Monoclinic Ag2Te3S from first principles

The starting structure is a calculated one from the Open Quantum Materials Database.

The geometry is from PBEsol (VASP, 450 eV cutoff) under symmetry constraints.

Computing times, on virtual CPUs of a shared Intel Xeon server
Method | k-points | One run
PBEsol (VASP) | 5×5×4 | 5.9 min on 1 CPU
HSE06 (VASP) | 3×3×2 | 3.5 min on 16 CPUs
One run is the wall time to compute the 12-atom cell from scratch, at fixed geometry with those k-points, plus any analysis of its bands, orbitals and charges, which differs between methods.

The formation energy's elemental references include the S8 molecule.

The crystal is monoclinic (Cc). Its primitive cell in extended XYZ format, in Å:
12
Lattice="3.5578 -6.0205 -0.2069 3.5578 6.0205 -0.2069 -3.9624 0 6.9154" pbc="T T T"
S 0.844 -0.021 5.249
S 2.825 0.021 1.791
Ag 0.075 0.138 0.081
Ag -1.906 -0.138 3.539
Ag 1.836 -1.763 3.442
Ag 3.817 1.763 -0.016
Te 0.766 4.093 5.281
Te 2.747 -4.093 1.824
Te 2.978 4.041 1.64
Te 0.997 -4.041 5.098
Te 1.845 1.856 3.42
Te 3.826 -1.856 -0.038

Ag has 2 S at 2.62 to 3.24 and 4 Te at 2.78 to 2.98 Å.

Formation energy (eV/atom): PBEsol gives 0.010
Volume per atom (Å³): PBEsol gives 23.86
Bulk modulus (GPa): PBEsol gives 54
Shear modulus (GPa): PBEsol gives 19
Debye temperature from elasticity (K): PBEsol gives 187
Highest TO phonon at Γ (cm⁻¹): PBEsol gives 197

It has no band gap in PBEsol. In ABINIT, PBEsol gives a bulk modulus of 61 GPa. r2SCAN in the program VASP has no result, as its relaxation didn't settle in 14 steps. The machine-learned potential MACE-MPA-0 has no result, as it relaxes the crystal to another structure.

At 0 K, PBEsol finds no imaginary vibration at the zone centre.